Crystal record: CrTiCoSi (F-43m)

This crystal was derived from CrMnCoSi (F-43m) by replacing Mn by Ti.

Structure relaxed by PBEsol in our DFT code. Relaxed separately: the machine-learned potential SevenNet-0 and r2SCAN (our DFT code).

Computing times, on virtual CPUs of a shared Intel Xeon server
Method | k-points | One run
PBEsol (our DFT code) | 12×12×12 | 99 s on 1 CPU
r2SCAN (our DFT code) | 12×12×12 | 1.9 min on 1 CPU
RPA@PBEsol (VASP) | n/a | not given
SevenNet-0 | n/a | under 1 s on 1 CPU
PBEsol+DMFT (w2dynamics) | 18×18×18 | not given
One run is the wall time to compute the 4-atom cell from scratch, at fixed geometry with those k-points, plus any analysis of its bands, orbitals and charges, which differs between methods. The RPA's time for a cell covers about twenty starts of its program, on the primitive cell and several k-meshes, which count as one run. DMFT's k-points and times are for primitive cells, which can have fewer atoms, and one run covers its bands and all the iterations of its loop.

The Fermi velocity is from interpolated bands, which at times puts it 10 to 20% too low. The density of states is a broadened average over interpolated bands, and can be 20% or more from the value at the Fermi level itself. The spins were started parallel, and another order may lie lower. A review of the runs doubts the highest phonon at Γ, volume per atom, density of states, mean Fermi velocity, bulk modulus, shear modulus, spin moment per atom and formation energy from r2SCAN (our DFT code), as the run may have ended in a false, metastable or unconverged electronic or spin state.

The crystal is cubic (F-43m). Its primitive cell in JSON:
{"lattice_angstrom": [[0.0, 2.8627, 2.8627], [2.8627, 0.0, 2.8627], [2.8627, 2.8627, 0.0]], "species": ["Si", "Cr", "Ti", "Co"], "fractional": [[0.25, 0.25, 0.25], [0.0, 0.0, 0.0], [0.75, 0.75, 0.75], [0.5, 0.5, 0.5]]}

Formation energy (eV/atom): PBEsol gives −0.469, SevenNet-0 gives −0.545
Spin moment per atom (μB): PBEsol gives 0.25, r2SCAN gives 1.22
Volume per atom (Å³): PBEsol gives 11.73, SevenNet-0 gives 12.32
Bulk modulus (GPa): PBEsol gives 220, SevenNet-0 gives 220
Density of states at E_F (states/eV per atom): PBEsol gives 1.07, r2SCAN gives 0.40
Shear modulus (GPa): PBEsol gives 94, SevenNet-0 gives 44
Debye temperature from elasticity (K): PBEsol gives 553, SevenNet-0 gives 386
Highest phonon at Γ (cm⁻¹): PBEsol gives 333, SevenNet-0 gives 286
Mean Fermi velocity (10⁵ m/s): PBEsol gives 1.4, r2SCAN gives 2.1

It has no band gap in PBEsol. The hybrid HSE06 in our DFT code has no result, as its electronic state failed the program's own checks. Dynamical mean-field theory (PBEsol+DMFT in w2dynamics; U = 7.3 eV and J = 0.88 eV on Co d; U = 4.5 eV and J = 0.7 eV on Cr d; U = 3.7 eV and J = 0.57 eV on Ti d) describes the paramagnet at 600 K. Such results depend on U and J. The paramagnet is a metal whose quasiparticles are damped, so its mass enhancement is rough. It has a mass enhancement of 1.6 and unscreened d moments of up to 0.9 μB.

At 0 K, PBEsol finds no imaginary vibration at the zone centre. The RPA's numerical error is about 5 meV per atom in a crystal with a clear gap and 15 in one without (40 in a magnetic metal), or at times three times that, so it doesn't resolve smaller differences. Its formation energies count from magnetic elements whose own energies can be 0.1 to 0.2 eV per atom off. In RPA@PBEsol (VASP), at the PBEsol geometry and so with some strain energy, this crystal's formation energy from the elements is −0.341 eV/atom.